Relaxed structures: Nb2Co2GaSb

In Nb2Co2GaSb, one Nb atom in 8 was replaced by V, Hf or Ta. All runs used one cell of 24 atoms, in which the atoms and the lattice relaxed.

Nb2Co2GaSb (started in I-42d), relaxed in vdW-DF2 (VASP):
{"group": "Fdd2", "cell": {"a": 8.471, "b": 8.472, "c": 11.949}, "sites": [["Co", "16b", 0.0021, 0.2478, 0.375], ["Ga", "8a", 0, 0, 0.25], ["Nb", "8a", 0, 0, 0.0078], ["Nb", "8a", 0, 0, 0.4922], ["Sb", "8a", 0, 0, 0.75]]}

Nb2Co2GaSb (started in I-42d), relaxed in PBE0 (our DFT code):
{"group": "Fdd2", "cell": {"a": 8.177, "b": 8.179, "c": 11.539}, "sites": [["Co", "16b", 0.0005, 0.2495, 0.375], ["Ga", "8a", 0, 0, 0.25], ["Nb", "8a", 0, 0, 0.0071], ["Nb", "8a", 0, 0, 0.4929], ["Sb", "8a", 0, 0, 0.75]]}

V substituting for Nb in Nb2Co2GaSb (I-42d), 1 in 8, relaxed in r2SCAN (our DFT code):
24
Lattice="-2.8989 2.8892 -5.7814 -2.8989 2.8892 5.7814 5.8138 5.7943 0" pbc="T T T"
Nb 2.916 8.676 -2.972
Ga 2.911 5.79 -2.86
Nb 0.008 5.787 -2.808
Co -1.45 4.345 -1.446
Co 1.482 7.189 -1.422
Nb -2.895 5.782 -0.087
V 2.911 5.79 -0.1
Sb 2.906 2.933 0
Ga 0.029 5.785 0.001
Ga 5.793 5.795 0.001
Sb 2.915 8.648 0
Nb 0.004 2.893 0.076
Nb 0.012 8.679 0.091
Co 1.46 4.369 1.429
Co -1.431 7.238 1.446
Co 4.362 7.212 1.429
Co 1.455 10.121 1.446
Nb 0.007 5.794 2.809
Ga 0.004 2.893 2.878
Sb -2.895 5.782 2.883
Sb 2.911 5.79 2.883
Nb -2.899 2.889 2.973
Co -1.44 4.331 4.335
Co 1.441 7.281 4.359

V substituting for Nb in Nb2Co2GaSb (I-42d), 1 in 8, relaxed in PBEsol (our DFT code) (doubtful: it relaxed to a cell whose proportions differ from the given one's by over 8%):
24
Lattice="-2.883 2.8734 -5.7494 -2.883 2.8734 5.7494 5.7819 5.7626 0" pbc="T T T"
Nb 2.899 8.63 -2.95
Nb 0.006 5.756 -2.797
Ga 2.895 5.759 -2.847
Co -1.443 4.321 -1.437
Co 1.472 7.152 -1.416
Nb -2.879 5.751 -0.08
V 2.895 5.759 -0.094
Sb 2.89 2.917 0
Ga 0.028 5.754 0.001
Ga 5.762 5.764 0.001
Sb 2.9 8.6 0
Nb 0.004 2.877 0.073
Nb 0.012 8.632 0.082
Co 1.45 4.343 1.423
Co -1.424 7.199 1.437
Co 4.339 7.174 1.423
Co 1.448 10.065 1.437
Nb 0.008 5.761 2.799
Ga 0.004 2.877 2.863
Sb -2.879 5.751 2.869
Sb 2.895 5.759 2.865
Nb -2.881 2.872 2.952
Co -1.432 4.307 4.312
Co 1.435 7.239 4.333

V substituting for Nb in Nb2Co2GaSb (I-42d), 1 in 8, relaxed in vdW-DF2 (VASP):
24
Lattice="-2.9859 2.9749 -5.9555 -2.9859 2.9749 5.9555 5.9898 5.9678 0" pbc="T T T"
Nb 3.005 8.935 -3.067
Ga 2.999 5.963 -2.952
Nb 0.009 5.959 -2.885
Co -1.494 4.489 -1.49
Co 1.531 7.387 -1.463
Nb -2.981 5.954 -0.097
V 2.999 5.963 -0.121
Sb 2.994 3.02 0.001
Ga 0.027 5.957 0.002
Ga 5.971 5.969 0.002
Sb 3.005 8.907 0.001
Nb 0.005 2.979 0.085
Nb 0.014 8.938 0.099
Co 1.488 4.496 1.475
Co 4.511 7.431 1.475
Co -1.459 7.454 1.489
Co 1.486 10.422 1.489
Nb 0.008 5.967 2.888
Ga 0.005 2.979 2.964
Sb -2.981 5.954 2.97
Sb 2.999 5.963 2.971
Nb -2.986 2.974 3.071
Co -1.483 4.445 4.466
Co 1.482 7.515 4.493

V substituting for Nb in Nb2Co2GaSb (I-42d), 1 in 8, relaxed in r2SCAN+rVV10 (our DFT code):
24
Lattice="-2.8909 2.8812 -5.7649 -2.8909 2.8812 5.7649 5.7977 5.7781 0" pbc="T T T"
Nb 2.907 8.652 -2.962
Ga 2.903 5.774 -2.852
Nb 0.008 5.771 -2.801
Co -1.447 4.332 -1.442
Co 1.478 7.169 -1.418
Nb -2.887 5.766 -0.085
V 2.903 5.774 -0.097
Sb 2.898 2.925 0
Ga 0.028 5.769 0
Ga 5.777 5.779 0
Sb 2.907 8.623 0
Nb 0.004 2.885 0.075
Nb 0.012 8.655 0.089
Co 1.457 4.357 1.425
Co -1.428 7.218 1.442
Co 4.349 7.191 1.425
Co 1.452 10.092 1.442
Nb 0.007 5.778 2.803
Ga 0.004 2.885 2.87
Sb -2.887 5.766 2.875
Sb 2.903 5.774 2.875
Nb -2.891 2.88 2.964
Co -1.436 4.319 4.323
Co 1.437 7.26 4.347

V substituting for Nb in Nb2Co2GaSb (I-42d), 1 in 8, relaxed in PBE0 (our DFT code):
24
Lattice="-2.8809 2.8719 -5.7497 -2.8809 2.8719 5.7497 5.7792 5.761 0" pbc="T T T"
Nb 2.9 8.624 -2.955
Nb 0.011 5.752 -2.794
Ga 2.894 5.757 -2.843
Co -1.441 4.315 -1.44
Co 1.476 7.149 -1.411
Nb -2.877 5.748 -0.087
V 2.894 5.757 -0.095
Sb 2.889 2.914 0
Ga 0.029 5.751 0
Ga 5.759 5.762 0
Sb 2.899 8.599 0
Nb 0.004 2.876 0.069
Nb 0.013 8.629 0.095
Co 1.461 4.347 1.419
Co -1.426 7.195 1.439
Co 4.327 7.166 1.419
Co 1.452 10.062 1.439
Nb 0.007 5.761 2.795
Ga 0.004 2.876 2.858
Sb -2.877 5.748 2.865
Sb 2.894 5.757 2.873
Nb 2.896 8.633 2.956
Co -1.431 4.31 4.31
Co 1.43 7.236 4.339

V substituting for Nb in Nb2Co2GaSb (I-42d), 1 in 8, relaxed in HSE06 (our DFT code):
24
Lattice="-2.8814 2.8724 -5.7506 -2.8814 2.8724 5.7506 5.78 5.762 0" pbc="T T T"
Nb 2.901 8.626 -2.955
Nb 0.011 5.753 -2.795
Ga 2.894 5.758 -2.844
Co -1.441 4.316 -1.44
Co 1.477 7.15 -1.411
Nb -2.877 5.749 -0.086
V 2.894 5.758 -0.095
Sb 2.889 2.914 0
Ga 0.028 5.752 0
Ga 5.76 5.763 0
Sb 2.899 8.601 0
Nb 0.004 2.877 0.069
Nb 0.013 8.63 0.094
Co 1.46 4.347 1.419
Co -1.425 7.197 1.439
Co 4.328 7.168 1.419
Co 1.451 10.064 1.439
Nb 0.007 5.762 2.795
Ga 0.004 2.877 2.859
Sb -2.877 5.749 2.866
Sb 2.894 5.758 2.873
Nb 2.896 8.635 2.956
Co -1.432 4.31 4.31
Co 1.431 7.237 4.339

Hf substituting for Nb in Nb2Co2GaSb (I-42d), 1 in 8, relaxed in r2SCAN (our DFT code):
24
Lattice="-2.9246 2.9247 -5.8141 -2.9246 2.9247 5.8141 5.8256 5.8258 0" pbc="T T T"
Nb 2.898 8.752 -2.986
Sb -0.006 2.919 -2.896
Ga -2.93 5.843 -2.882
Nb -0.008 5.842 -2.829
Co 1.411 7.324 -1.488
Co -1.468 4.393 -1.449
Nb -2.93 5.843 -0.071
Hf 2.907 5.832 -0.085
Sb -2.928 2.935 0.002
Ga -5.838 5.844 0
Ga -0.023 5.842 0
Sb -2.932 8.752 0.002
Nb -0.006 2.919 0.092
Nb -0.018 8.756 0.061
Co -1.424 1.498 1.482
Co 1.412 4.34 1.482
Co -1.464 7.295 1.456
Co 1.429 10.218 1.456
Nb -0.009 5.837 2.828
Sb 2.907 5.832 2.884
Ga -0.018 8.756 2.892
Nb 2.898 8.746 2.985
Co 1.479 7.264 4.326
Co -1.468 4.369 4.365

Hf substituting for Nb in Nb2Co2GaSb (I-42d), 1 in 8, relaxed in PBEsol (our DFT code) (doubtful: it relaxed to a cell whose proportions differ from the given one's by over 8%):
24
Lattice="-2.9082 2.9086 -5.7831 -2.9082 2.9086 5.7831 5.7917 5.7924 0" pbc="T T T"
Nb -2.911 2.91 -2.962
Sb -0.006 2.902 -2.882
Ga -2.914 5.811 -2.869
Nb -0.01 5.808 -2.818
Co 1.403 7.284 -1.478
Co -1.459 4.367 -1.44
Nb -2.914 5.811 -0.066
Hf 2.89 5.799 -0.082
Sb -2.912 2.919 0.004
Ga -5.806 5.812 0.002
Ga -0.023 5.81 0.002
Sb -2.917 8.702 0.004
Nb -0.006 2.902 0.08
Nb -0.019 8.707 0.054
Co -1.458 7.254 1.448
Co 1.421 10.16 1.448
Co -1.418 1.489 1.473
Co 1.405 4.316 1.473
Nb -0.01 5.803 2.821
Sb 2.89 5.799 2.867
Ga -0.019 8.707 2.873
Nb 2.881 8.698 2.965
Co -1.462 4.346 4.343
Co 1.468 7.222 4.305

Hf substituting for Nb in Nb2Co2GaSb (I-42d), 1 in 8, relaxed in vdW-DF2 (VASP):
24
Lattice="-3.0118 3.0116 -5.9876 -3.0118 3.0116 5.9876 5.9995 5.9992 0" pbc="T T T"
Nb 2.985 9.012 -3.078
Sb -0.006 3.006 -2.985
Ga -3.018 6.017 -2.97
Nb -0.008 6.015 -2.907
Co -1.511 4.536 -1.491
Co 1.452 7.529 -1.53
Nb -3.018 6.017 -0.079
Hf 2.994 6.005 -0.092
Sb -3.016 3.023 0.003
Ga -6.014 6.017 0
Ga -0.022 6.018 0
Sb -3.019 9.011 0.003
Nb -0.006 3.006 0.094
Nb -0.018 9.017 0.066
Co -1.454 1.539 1.524
Co 1.442 4.472 1.524
Co -1.494 7.512 1.5
Co 1.457 10.522 1.5
Nb -0.009 6.01 2.91
Sb 2.994 6.005 2.969
Ga -0.018 9.017 2.978
Nb 2.984 9.007 3.081
Co -1.513 4.487 4.497
Co 1.524 7.493 4.457

Hf substituting for Nb in Nb2Co2GaSb (I-42d), 1 in 8, relaxed in r2SCAN+rVV10 (our DFT code):
24
Lattice="-2.9163 2.9163 -5.7974 -2.9163 2.9163 5.7974 5.8092 5.8093 0" pbc="T T T"
Nb 2.89 8.727 -2.976
Sb -0.006 2.91 -2.888
Ga -2.922 5.827 -2.874
Nb -0.008 5.825 -2.822
Co 1.407 7.303 -1.483
Co -1.464 4.38 -1.445
Nb -2.922 5.827 -0.07
Hf 2.899 5.815 -0.084
Sb -2.92 2.926 0.002
Ga -5.822 5.828 0
Ga -0.022 5.826 0
Sb -2.924 8.727 0.002
Nb -0.006 2.91 0.09
Nb -0.017 8.731 0.061
Co -1.421 1.493 1.478
Co 1.409 4.328 1.478
Co -1.46 7.274 1.452
Co 1.425 10.188 1.452
Nb -0.009 5.82 2.821
Sb 2.899 5.815 2.875
Ga -0.017 8.731 2.884
Nb 2.89 8.722 2.976
Co 1.474 7.243 4.314
Co -1.464 4.357 4.353

Hf substituting for Nb in Nb2Co2GaSb (I-42d), 1 in 8, relaxed in HSE06 (our DFT code):
24
Lattice="-2.9073 2.9082 -5.7943 -2.9073 2.9082 5.7943 5.7875 5.7893 0" pbc="T T T"
Nb -2.909 2.909 -2.972
Sb -0.007 2.901 -2.889
Ga -2.914 5.81 -2.871
Nb -0.006 5.812 -2.823
Co 1.397 7.289 -1.479
Co -1.46 4.358 -1.442
Nb -2.914 5.81 -0.067
Hf 2.887 5.796 -0.075
Sb -2.913 2.926 0.003
Ga -5.795 5.809 -0.002
Ga -0.033 5.81 -0.002
Sb -2.915 8.693 0.003
Nb -0.007 2.901 0.077
Nb -0.02 8.704 0.055
Co -1.42 1.495 1.475
Co 1.406 4.308 1.475
Co -4.365 4.371 1.453
Co -1.463 7.248 1.453
Nb -0.012 5.802 2.822
Sb 2.887 5.796 2.877
Ga -0.02 8.704 2.877
Nb 2.873 8.689 2.971
Co 1.47 7.211 4.315
Co -1.461 4.353 4.353

Ta substituting for Nb in Nb2Co2GaSb (I-42d), 1 in 8, relaxed in r2SCAN (our DFT code):
24
Lattice="-2.9082 2.9097 -5.7995 -2.9082 2.9097 5.7995 5.8122 5.8153 0" pbc="T T T"
Nb -2.908 2.911 -2.984
Sb -0.001 2.909 -2.899
Ga 2.905 5.816 -2.893
Nb -0.002 5.817 -2.817
Co -1.455 4.374 -1.449
Co 1.451 7.262 -1.45
Nb -2.909 5.818 -0.083
Ta 2.905 5.816 -0.081
Sb 2.907 2.909 -0.001
Ga 0.004 5.818 -0.001
Ga 5.806 5.814 -0.001
Sb 2.903 8.724 -0.001
Nb -0.001 2.909 0.083
Nb -0.003 8.726 0.086
Co -1.448 1.452 1.446
Co 1.446 4.366 1.446
Co -1.445 7.272 1.45
Co 1.439 10.18 1.45
Nb -0.002 5.816 2.815
Ga -0.001 2.909 2.899
Sb 2.905 5.816 2.9
Nb -2.909 2.91 2.983
Co 1.451 7.281 4.35
Co -1.455 4.353 4.35

Ta substituting for Nb in Nb2Co2GaSb (I-42d), 1 in 8, relaxed in PBEsol (our DFT code) (doubtful: it relaxed to a cell whose proportions differ from the given one's by over 8%):
24
Lattice="-2.8925 2.8944 -5.768 -2.8925 2.8944 5.768 5.7804 5.7841 0" pbc="T T T"
Nb -2.892 2.896 -2.963
Sb -0.001 2.893 -2.883
Ga 2.889 5.785 -2.879
Nb -0.002 5.786 -2.806
Co -1.447 4.351 -1.442
Co 1.443 7.224 -1.442
Nb -2.894 5.788 -0.077
Ta 2.889 5.785 -0.077
Sb -2.893 2.895 -0.001
Ga 0.002 5.787 -0.001
Ga 5.776 5.783 -0.001
Sb -2.894 8.68 -0.001
Nb -0.001 2.893 0.078
Nb -0.003 8.68 0.08
Co -1.44 1.445 1.439
Co 1.438 4.341 1.439
Co -1.438 7.233 1.443
Co 1.431 10.126 1.443
Nb -0.003 5.785 2.805
Ga -0.001 2.893 2.884
Sb 2.889 5.785 2.885
Nb -2.893 2.894 2.962
Co -1.448 4.33 4.326
Co 1.443 7.241 4.326

Ta substituting for Nb in Nb2Co2GaSb (I-42d), 1 in 8, relaxed in vdW-DF2 (VASP):
24
Lattice="-2.9951 2.9976 -5.9731 -2.9951 2.9976 5.9731 5.9848 5.9897 0" pbc="T T T"
Nb -2.995 2.999 -3.081
Sb -0.001 2.996 -2.986
Ga 2.991 5.991 -2.98
Sb -0.004 8.989 -2.983
Nb -0.002 5.993 -2.894
Co -1.498 4.521 -1.493
Co 1.494 7.465 -1.492
Nb -2.996 5.994 -0.093
Ta 2.991 5.991 -0.09
Sb -2.996 2.999 -0.001
Ga 0.002 5.993 -0.001
Ga 5.981 5.989 -0.001
Sb -2.997 8.988 -0.001
Nb -0.001 2.996 0.093
Nb -0.004 8.989 0.097
Co -1.478 1.495 1.488
Co 1.476 4.498 1.488
Co -1.474 7.491 1.494
Co 1.466 10.486 1.494
Nb -0.003 5.991 2.892
Ga -0.001 2.996 2.985
Nb -2.996 2.997 3.079
Co -1.5 4.469 4.48
Co 1.493 7.515 4.481

Ta substituting for Nb in Nb2Co2GaSb (I-42d), 1 in 8, relaxed in r2SCAN+rVV10 (our DFT code):
24
Lattice="-2.9002 2.9017 -5.783 -2.9002 2.9017 5.783 5.7962 5.7992 0" pbc="T T T"
Nb -2.9 2.903 -2.975
Sb -0.001 2.901 -2.891
Ga 2.897 5.8 -2.884
Nb -0.002 5.801 -2.81
Co -1.451 4.361 -1.445
Co 1.447 7.242 -1.446
Nb -2.901 5.802 -0.081
Ta 2.897 5.8 -0.08
Sb 2.899 2.901 -0.001
Ga 0.004 5.802 -0.001
Ga 5.79 5.798 -0.001
Sb 2.895 8.7 -0.001
Nb -0.001 2.901 0.082
Nb -0.003 8.702 0.084
Co -1.445 1.448 1.442
Co 1.443 4.353 1.442
Co -1.442 7.252 1.446
Co 1.436 10.152 1.446
Nb -0.002 5.8 2.808
Ga -0.001 2.901 2.891
Sb 2.897 5.8 2.891
Nb -2.9 2.902 2.973
Co -1.451 4.342 4.338
Co 1.447 7.26 4.337

Ta substituting for Nb in Nb2Co2GaSb (I-42d), 1 in 8, relaxed in PBE0 (our DFT code):
24
Lattice="-2.8916 2.8933 -5.7692 -2.8916 2.8933 5.7692 5.7794 5.7828 0" pbc="T T T"
Nb -2.892 2.895 -2.967
Sb -0.001 2.892 -2.884
Ga 2.889 5.784 -2.881
Nb -0.002 5.785 -2.803
Co -1.446 4.345 -1.441
Co 1.441 7.228 -1.444
Nb -2.893 5.786 -0.081
Ta 2.889 5.784 -0.08
Sb -2.892 2.894 -0.001
Ga 0.002 5.785 -0.001
Ga 5.776 5.782 -0.001
Nb -0.001 2.892 0.083
Nb -0.003 8.677 0.083
Co -1.443 1.445 1.44
Co 1.441 4.339 1.44
Co -1.442 7.231 1.443
Co 1.436 10.123 1.443
Nb -0.002 5.783 2.802
Ga -0.001 2.892 2.885
Sb 2.889 5.784 2.884
Nb -2.892 2.893 2.966
Co -1.447 4.333 4.328
Co 1.445 7.233 4.326
Sb -0.001 5.784 5.768

Ta substituting for Nb in Nb2Co2GaSb (I-42d), 1 in 8, relaxed in HSE06 (our DFT code):
24
Lattice="-2.892 2.8937 -5.7699 -2.892 2.8937 5.7699 5.7802 5.7835 0" pbc="T T T"
Nb -2.892 2.895 -2.967
Sb -0.001 2.893 -2.884
Ga 2.889 5.784 -2.881
Nb -0.002 5.786 -2.804
Co -1.447 4.346 -1.442
Co 1.442 7.228 -1.444
Nb -2.893 5.786 -0.08
Ta 2.889 5.784 -0.08
Sb -2.893 2.895 -0.001
Ga 0.002 5.786 -0.001
Ga 5.777 5.783 -0.001
Nb -0.001 2.893 0.082
Nb -0.003 8.678 0.082
Co -1.443 1.446 1.44
Co 1.441 4.34 1.44
Co -1.442 7.232 1.443
Co 1.436 10.124 1.443
Nb -0.002 5.784 2.803
Ga -0.001 2.893 2.885
Sb 2.889 5.784 2.885
Nb -2.892 2.893 2.966
Co -1.447 4.333 4.328
Co 1.445 7.234 4.326
Sb -0.001 5.785 5.769
